Tetragonal Ba2HFI2 from first principles

This crystal was modelled from BaFBr (P4/nmm) by replacing Br by I, then making a 1 + 1 superlattice of F and H (100) planes.

How was it computed?
VASP relaxed the cell in r2SCAN, with PBE PAW potentials (H, F, I, Ba_sv_GW), a 520 eV cutoff, Gaussian smearing of 0.02 eV. That geometry also served for the hybrid HSE06@PBE (GPAW). A copy was also relaxed with PBEsol (VASP).

Computing times, on virtual CPUs of a shared Intel Xeon server
Method | k-points | One run
r2SCAN (VASP) | 6×6×3 | not given
r2SCAN (GPAW) | 6×6×3 | 2.1 min on 2 CPUs
PBEsol (VASP) | 6×6×3 | not given
GLLB-SC (GPAW) | 6×6×3 | 2.6 min on 2 CPUs
HSE06@PBE (GPAW) | 3×3×2 | 49 s on 2 CPUs
One run is the wall time to compute the 6-atom cell from scratch, at fixed geometry with those k-points, plus any analysis of its bands, orbitals and charges, which differs between methods.

Spin-orbit coupling is left out of the properties listed below, though the crystal holds I. The formation energy's elemental references include the I2 molecule.

Where are the atoms?
data_Ba2HFI2
_symmetry_space_group_name_H-M 'P-4m2'
_symmetry_Int_Tables_number 115
_cell_length_a 4.708
_cell_length_b 4.708
_cell_length_c 7.882
_cell_angle_alpha 90
_cell_angle_beta 90
_cell_angle_gamma 90
loop_
_atom_site_label
_atom_site_fract_x
_atom_site_fract_y
_atom_site_fract_z
H1 0.5 0.5 0
F1 0 0 0
I1 0.5 0 0.3419
Ba1 0 0.5 0.1689

What does the calculation predict?
Band gap (eV): r2SCAN gives 4.08, HSE06@PBE gives 4.53, PBEsol gives 3.42
Formation energy (eV/atom): r2SCAN gives −2.410, PBEsol gives −2.210
Volume per atom (Å³): r2SCAN gives 29.12, PBEsol gives 27.46
Harmonic-mean electron mass (m_e): r2SCAN gives 0.528, PBEsol gives 0.487

In r2SCAN the gap is direct; the valence edge is mainly I p and H s. GLLB-SC in the program GPAW disagrees on the band gap, giving 6.30 eV.

What is known of its stability?
At 0 K, the machine-learned potential PET-MAD-S 1.6 finds no imaginary vibration in a supercell of 48 atoms.